Relaxed structures: C4H6

In C4H6, every H atom was replaced by F, Cl or Br. Each began in the structure of C4H6, and the atoms and the lattice relaxed within its symmetry.

C4H6 (C2/m), relaxed in r2SCAN+D3(BJ) (our DFT code) (doubtful):
{"group": "C2/m", "cell": {"a": 7.321, "b": 6.193, "c": 3.951, "beta": 104.34}, "sites": [["C", "4i", 0.08, 0, 0.0888], ["C", "4i", 0.2265, 0.5, 0.7036], ["H", "4i", 0.2212, 0.5, 0.4251], ["H", "8j", 0.1503, 0.3575, 0.7576]]}

C4H6 (C2/m), relaxed in rVV10 (our DFT code):
{"group": "C2/m", "cell": {"a": 7.133, "b": 6.275, "c": 4.022, "beta": 101.26}, "sites": [["C", "4i", 0.0803, 0, 0.0852], ["C", "4i", 0.2258, 0.5, 0.7134], ["H", "4i", 0.2286, 0.5, 0.441], ["H", "8j", 0.1456, 0.3583, 0.7668]]}

C4H6 (C2/m), relaxed in LDA (CP2K):
{"group": "C2/m", "cell": {"a": 7.077, "b": 5.934, "c": 3.791, "beta": 101.73}, "sites": [["C", "4i", 0.0821, 0, 0.0863], ["C", "4i", 0.2223, 0.5, 0.7127], ["H", "4i", 0.2186, 0.5, 0.4203], ["H", "8j", 0.142, 0.3496, 0.773]]}

C4F6 (R-3m), relaxed in rVV10 (our DFT code):
{"group": "R-3m", "cell": {"a": 7.607, "c": 7.966}, "sites": [["C", "6c", 0, 0, 0.0755], ["C", "6c", 0, 0, 0.2588], ["F", "18h", 0.0965, 0.1929, 0.6789]]}

C4F6 (R-3m), relaxed in LDA (CP2K):
{"group": "R-3m", "cell": {"a": 7.328, "c": 7.791}, "sites": [["C", "6c", 0, 0, 0.077], ["C", "6c", 0, 0, 0.2624], ["F", "18h", 0.0988, 0.1976, 0.675]]}

C4Cl6 (C2/m), unstable to distortion according to a learned potential, relaxed in r2SCAN+D3(BJ) (our DFT code) (doubtful):
{"group": "C2/m", "cell": {"a": 8.526, "b": 11.022, "c": 5.681, "beta": 107.26}, "sites": [["C", "4i", 0.0674, 0, 0.0734], ["C", "4i", 0.2301, 0, 0.2444], ["Cl", "4i", 0.2203, 0, 0.5538], ["Cl", "8j", 0.1629, 0.3676, 0.8051]]}

C4Cl6 (C2/m), unstable to distortion according to a learned potential, relaxed in rVV10 (our DFT code):
{"group": "C2/m", "cell": {"a": 8.302, "b": 10.571, "c": 5.643, "beta": 106.4}, "sites": [["C", "4i", 0.0684, 0, 0.0756], ["C", "4i", 0.2334, 0, 0.2501], ["Cl", "4i", 0.2185, 0, 0.5629], ["Cl", "8j", 0.1541, 0.3606, 0.7978]]}

C4Cl6 (C2/m), unstable to distortion according to a learned potential, relaxed in LDA (CP2K):
{"group": "C2/m", "cell": {"a": 8.094, "b": 10.462, "c": 5.429, "beta": 105.79}, "sites": [["C", "4i", 0.0697, 0, 0.0774], ["C", "4i", 0.2366, 0, 0.2541], ["Cl", "4i", 0.2207, 0, 0.5739], ["Cl", "8j", 0.1512, 0.3611, 0.7988]]}

C4Br6 (C2/m), unstable to distortion according to a learned potential, relaxed in rVV10 (our DFT code):
{"group": "C2/m", "cell": {"a": 8.957, "b": 11.828, "c": 5.911, "beta": 110.15}, "sites": [["Br", "4i", 0.2275, 0, 0.5794], ["Br", "8j", 0.1658, 0.3617, 0.8144], ["C", "4i", 0.0667, 0, 0.0749], ["C", "4i", 0.2248, 0, 0.2427]]}

C4Br6 (C2/m), unstable to distortion according to a learned potential, relaxed in LDA (CP2K):
{"group": "C2/m", "cell": {"a": 8.876, "b": 11.899, "c": 5.76, "beta": 110.67}, "sites": [["Br", "4i", 0.2367, 0, 0.5854], ["Br", "8j", 0.1644, 0.3644, 0.8213], ["C", "4i", 0.0683, 0, 0.0745], ["C", "4i", 0.2282, 0, 0.2411]]}
